Relaxed structures: Fe2CoPt3

In Fe2CoPt3, every Pt atom was replaced by Mn, Ni or Pd. Each began in the structure of Fe2CoPt3, and the atoms and the lattice relaxed within its symmetry.

Fe2CoPt3 (P2/m), spin-polarized, relaxed in PBEsol (VASP):
{"group": "P2/m", "cell": {"a": 4.572, "b": 2.675, "c": 6.511, "beta": 91.14}, "sites": [["Co", "1c", 0, 0, 0.5], ["Fe", "2m", 0.3282, 0, 0.1678], ["Pt", "1h", 0.5, 0.5, 0.5], ["Pt", "2n", 0.1686, 0.5, 0.8323]]}

Fe2CoPt3 (P2/m), spin-polarized, relaxed in LDA (our DFT code):
{"group": "P2/m", "cell": {"a": 4.526, "b": 2.652, "c": 6.448, "beta": 91.18}, "sites": [["Co", "1c", 0, 0, 0.5], ["Fe", "2m", 0.3288, 0, 0.1676], ["Pt", "1h", 0.5, 0.5, 0.5], ["Pt", "2n", 0.1686, 0.5, 0.8327]]}

Fe2CoPt3 (P2/m), spin-polarized, relaxed in optPBE-vdW (VASP):
{"group": "P2/m", "cell": {"a": 4.655, "b": 2.725, "c": 6.633, "beta": 91.3}, "sites": [["Co", "1c", 0, 0, 0.5], ["Fe", "2m", 0.3267, 0, 0.1685], ["Pt", "1h", 0.5, 0.5, 0.5], ["Pt", "2n", 0.1698, 0.5, 0.8328]]}

Fe2CoMn3 (P2/m), not the ground state, relaxed in PBEsol (VASP) (doubtful):
{"group": "P2/m", "cell": {"a": 4.211, "b": 2.416, "c": 5.934, "beta": 90.44}, "sites": [["Co", "1c", 0, 0, 0.5], ["Fe", "2m", 0.3329, 0, 0.8344], ["Mn", "1h", 0.5, 0.5, 0.5], ["Mn", "2n", 0.1687, 0.5, 0.1646]]}

Fe2CoMn3 (P2/m), not the ground state, relaxed in LDA (our DFT code) (doubtful):
{"group": "P2/m", "cell": {"a": 4.175, "b": 2.394, "c": 5.883, "beta": 90.45}, "sites": [["Co", "1c", 0, 0, 0.5], ["Fe", "2m", 0.3331, 0, 0.8343], ["Mn", "1h", 0.5, 0.5, 0.5], ["Mn", "2n", 0.1685, 0.5, 0.1645]]}

Fe2CoMn3 (P2/m), not the ground state, relaxed in optPBE-vdW (VASP) (doubtful):
{"group": "P2/m", "cell": {"a": 4.273, "b": 2.451, "c": 6.021, "beta": 90.44}, "sites": [["Co", "1c", 0, 0, 0.5], ["Fe", "2m", 0.3329, 0, 0.8343], ["Mn", "1h", 0.5, 0.5, 0.5], ["Mn", "2n", 0.1689, 0.5, 0.1644]]}

Fe2CoNi3 (P2/m), spin-polarized, relaxed in LDA (our DFT code):
{"group": "P2/m", "cell": {"a": 4.261, "b": 2.42, "c": 5.977, "beta": 91.37}, "sites": [["Co", "1c", 0, 0, 0.5], ["Fe", "2m", 0.3287, 0, 0.8329], ["Ni", "1h", 0.5, 0.5, 0.5], ["Ni", "2n", 0.1696, 0.5, 0.1682]]}

Fe2CoNi3 (P2/m), spin-polarized, relaxed in optPBE-vdW (VASP):
{"group": "P2/m", "cell": {"a": 4.392, "b": 2.495, "c": 6.167, "beta": 91.18}, "sites": [["Co", "1c", 0, 0, 0.5], ["Fe", "2m", 0.3276, 0, 0.8327], ["Ni", "1h", 0.5, 0.5, 0.5], ["Ni", "2n", 0.1703, 0.5, 0.1686]]}

Fe2CoPd3 (P2/m), spin-polarized, unstable to distortion according to a learned potential, relaxed in PBEsol (VASP):
{"group": "P2/m", "cell": {"a": 4.562, "b": 2.648, "c": 6.474, "beta": 90.55}, "sites": [["Co", "1c", 0, 0, 0.5], ["Fe", "2m", 0.3271, 0, 0.1686], ["Pd", "1h", 0.5, 0.5, 0.5], ["Pd", "2n", 0.1697, 0.5, 0.8325]]}

Fe2CoPd3 (P2/m), spin-polarized, unstable to distortion according to a learned potential, relaxed in LDA (our DFT code):
{"group": "P2/m", "cell": {"a": 4.509, "b": 2.624, "c": 6.402, "beta": 90.6}, "sites": [["Co", "1c", 0, 0, 0.5], ["Fe", "2m", 0.3275, 0, 0.1685], ["Pd", "1h", 0.5, 0.5, 0.5], ["Pd", "2n", 0.1697, 0.5, 0.8328]]}

Fe2CoPd3 (P2/m), spin-polarized, unstable to distortion according to a learned potential, relaxed in optPBE-vdW (VASP):
{"group": "P2/m", "cell": {"a": 4.651, "b": 2.697, "c": 6.599, "beta": 90.64}, "sites": [["Co", "1c", 0, 0, 0.5], ["Fe", "2m", 0.3259, 0, 0.1691], ["Pd", "1h", 0.5, 0.5, 0.5], ["Pd", "2n", 0.1708, 0.5, 0.833]]}

Fe2CoMn3 (P2/m), held on the lattice of Fe2CoPt3, spin-polarized, relaxed in r2SCAN (our DFT code):
{"group": "P2/m", "cell": {"a": 4.617, "b": 2.711, "c": 6.595, "beta": 92.04}, "sites": [["Co", "1c", 0, 0, 0.5], ["Fe", "2m", 0.348, 0, 0.156], ["Mn", "1h", 0.5, 0.5, 0.5], ["Mn", "2n", 0.1535, 0.5, 0.8267]]}

Fe2CoMn3 (P2/m), held on the lattice of Fe2CoPt3, spin-polarized, relaxed in PBEsol (VASP):
{"group": "P2/m", "cell": {"a": 4.572, "b": 2.675, "c": 6.511, "beta": 91.14}, "sites": [["Co", "1c", 0, 0, 0.5], ["Fe", "2m", 0.3463, 0, 0.1551], ["Mn", "1h", 0.5, 0.5, 0.5], ["Mn", "2n", 0.1463, 0.5, 0.8211]]}

Fe2CoMn3 (P2/m), held on the lattice of Fe2CoPt3, spin-polarized, relaxed in LDA (our DFT code) (doubtful):
{"group": "P2/m", "cell": {"a": 4.526, "b": 2.652, "c": 6.448, "beta": 91.18}, "sites": [["Co", "1c", 0, 0, 0.5], ["Fe", "2m", 0.3168, 0, 0.1538], ["Mn", "1h", 0.5, 0.5, 0.5], ["Mn", "2n", 0.1813, 0.5, 0.8216]]}

Fe2CoMn3 (P2/m), held on the lattice of Fe2CoPt3, spin-polarized, relaxed in optPBE-vdW (VASP):
{"group": "P2/m", "cell": {"a": 4.654, "b": 2.726, "c": 6.633, "beta": 91.3}, "sites": [["Co", "1c", 0, 0, 0.5], ["Fe", "2m", 0.3494, 0, 0.1548], ["Mn", "1h", 0.5, 0.5, 0.5], ["Mn", "2n", 0.1454, 0.5, 0.8219]]}
